Crystal record: Hf8VMo (P21/m)

This crystal was built from Ta4Mo (R-3m) by replacing Ta by Hf, then relaxing it anew from a structure of space group C2/m, then making a 2 + 2 superlattice of Mo and V (100) planes.

How was it computed?
The DFT code relaxed the cell in r2SCAN, with the DFT code's soft PAW datasets, plane waves to 500 eV, Gaussian smearing of 0.1 eV. That geometry also served for the hybrid HSE06.

Computing times, on virtual CPUs of a shared AMD EPYC server
Method | k-points | One run
r2SCAN | 10×6×1 | 3.6 min on 6 CPUs
HSE06 | 10×6×1 | 5 min on 16 CPUs
PBEsol+DMFT (w2dynamics) | 12×8×2 | not given
One run is the wall time to compute the 20-atom cell from scratch, at fixed geometry with those k-points, plus any analysis of its bands, orbitals and charges, which differs between methods. DMFT's k-points and times are for primitive cells, which can have fewer atoms, and one run covers its bands and all the iterations of its loop.

r2SCAN tends to overstate a metal's moments. HSE06 tends to make a metal's bands too wide and its moments too large, so a GGA is often nearer to measurement. The density of states is a broadened average over interpolated bands, and can be 20% or more from the value at the Fermi level itself. Bulk Hf8VMo (2 + 2 superlattice) was computed with parallel spins. At its relaxed geometry under PBEsol, one antiparallel start ends within 15 meV per magnetic atom, so the true order is left open. That test may not hold for r2SCAN, which finds much larger moments.

Where are the atoms?
The crystal is monoclinic (P21/m). Its primitive cell in POSCAR format:
Hf8VMo
1.0
0 -3.1305 0.0159
-4.8346 0 0
0 -0.154 -27.5587
V Mo Hf
2 2 16
Direct
0.9982 0 0.0003
0.5018 0.5 0.7497
0.0032 0 0.4999
0.4968 0.5 0.2501
0.2647 0 0.9058
0.269 0 0.4072
0.7605 0.5 0.1573
0.7745 0.5 0.6559
0.2353 0.5 0.8442
0.231 0.5 0.3428
0.7255 0 0.0941
0.7395 0 0.5927
0.7699 0 0.8
0.7601 0 0.2992
0.2617 0.5 0.0506
0.2699 0.5 0.5487
0.7301 0.5 0.95
0.7399 0.5 0.4508
0.2301 0 0.2013
0.2383 0 0.6994

What does the calculation predict?
Method | Formation energy (eV/atom) | Spin moment per atom (μB) | Volume per atom (Å³) | Density of states within 0.4 eV of E_F (states/eV per atom)
r2SCAN | 0.058 | 0.21 | 20.86 | 0.89
HSE06 | n/a | 0.23 | n/a | 0.65

It has no band gap in r2SCAN, and the states at the Fermi level are mainly Hf d. It has none in HSE06 either. Dynamical mean-field theory (PBEsol+DMFT in w2dynamics; U = 3.2 eV and J = 0.53 eV on Mo d; U = 4.9 eV and J = 0.64 eV on V d) describes the paramagnet at 600 K. Such results depend on U and J. The paramagnet is a metal whose carriers scatter off the localised d electrons of V, so no mass enhancement is given. It has unscreened d moments of up to 1.9 μB.

What is known of its stability?
At 0 K, the machine-learned potential MACE-MPA-0 finds it unstable, with imaginary vibration in a supercell of 80 atoms (down to 125i cm⁻¹). In r2SCAN it is unstable against its elements.